Relaxed structures: Ag2ClBr

In Ag2ClBr, one Cl atom in 8 was replaced by S or I. All runs used one cell of 32 atoms, in which the atoms and the lattice relaxed.

S substituting for Cl in Ag2ClBr (I-42d), 1 in 8, spin-polarized, relaxed in r2SCAN (VASP):
{"group": "I-4", "cell": {"a": 8.341, "c": 25.725}, "sites": [["Ag", "8g", 0.0053, 0.7119, 0.6879], ["Ag", "8g", 0.0087, 0.756, 0.1916], ["Ag", "8g", 0.0095, 0.2342, 0.934], ["Ag", "8g", 0.0105, 0.2488, 0.4396], ["Br", "4e", 0, 0, 0.2593], ["Br", "4f", 0, 0.5, 0.5047], ["Br", "8g", 0.2444, 0.7447, 0.3745], ["Cl", "2a", 0, 0, 0], ["Cl", "2b", 0, 0, 0.5], ["Cl", "2c", 0, 0.5, 0.25], ["Cl", "8g", 0.2444, 0.2514, 0.3735], ["S", "2d", 0, 0.5, 0.75]]}

S substituting for Cl in Ag2ClBr (I-42d), 1 in 8, spin-polarized, relaxed in PBEsol (VASP):
{"group": "I-4", "cell": {"a": 8.316, "c": 24.755}, "sites": [["Ag", "8g", 0.0075, 0.7165, 0.6885], ["Ag", "8g", 0.0077, 0.7535, 0.1907], ["Ag", "8g", 0.0082, 0.2367, 0.9345], ["Ag", "8g", 0.0083, 0.2477, 0.4393], ["Br", "4e", 0, 0, 0.2577], ["Br", "4f", 0, 0.5, 0.5039], ["Br", "8g", 0.2454, 0.7469, 0.3744], ["Cl", "2a", 0, 0, 0], ["Cl", "2b", 0, 0, 0.5], ["Cl", "2c", 0, 0.5, 0.25], ["Cl", "8g", 0.2451, 0.2519, 0.374], ["S", "2d", 0, 0.5, 0.75]]}

I substituting for Cl in Ag2ClBr (I-42d), 1 in 8, relaxed in r2SCAN (VASP):
{"group": "I-4", "cell": {"a": 8.816, "c": 23.766}, "sites": [["Ag", "8g", 0.0042, 0.2279, 0.9305], ["Ag", "8g", 0.0067, 0.7525, 0.6782], ["Ag", "8g", 0.0091, 0.2569, 0.4466], ["Ag", "8g", 0.0095, 0.7466, 0.1903], ["Br", "4e", 0, 0, 0.2522], ["Br", "4f", 0, 0.5, 0.5129], ["Br", "8g", 0.2364, 0.7397, 0.3773], ["Cl", "2a", 0, 0, 0], ["Cl", "2b", 0, 0, 0.5], ["Cl", "2c", 0, 0.5, 0.25], ["Cl", "8g", 0.2402, 0.2583, 0.3779], ["I", "2d", 0, 0.5, 0.75]]}

I substituting for Cl in Ag2ClBr (I-42d), 1 in 8, relaxed in PBEsol (VASP):
{"group": "I-4", "cell": {"a": 8.592, "c": 23.92}, "sites": [["Ag", "8g", 0.0067, 0.2358, 0.9347], ["Ag", "8g", 0.0069, 0.7446, 0.189], ["Ag", "8g", 0.007, 0.25, 0.4423], ["Ag", "8g", 0.0085, 0.7544, 0.6805], ["Br", "4e", 0, 0, 0.2508], ["Br", "4f", 0, 0.5, 0.5064], ["Br", "8g", 0.2434, 0.7436, 0.377], ["Cl", "2a", 0, 0, 0], ["Cl", "2b", 0, 0, 0.5], ["Cl", "2c", 0, 0.5, 0.25], ["Cl", "8g", 0.2423, 0.7436, 0.1227], ["I", "2d", 0, 0.5, 0.75]]}
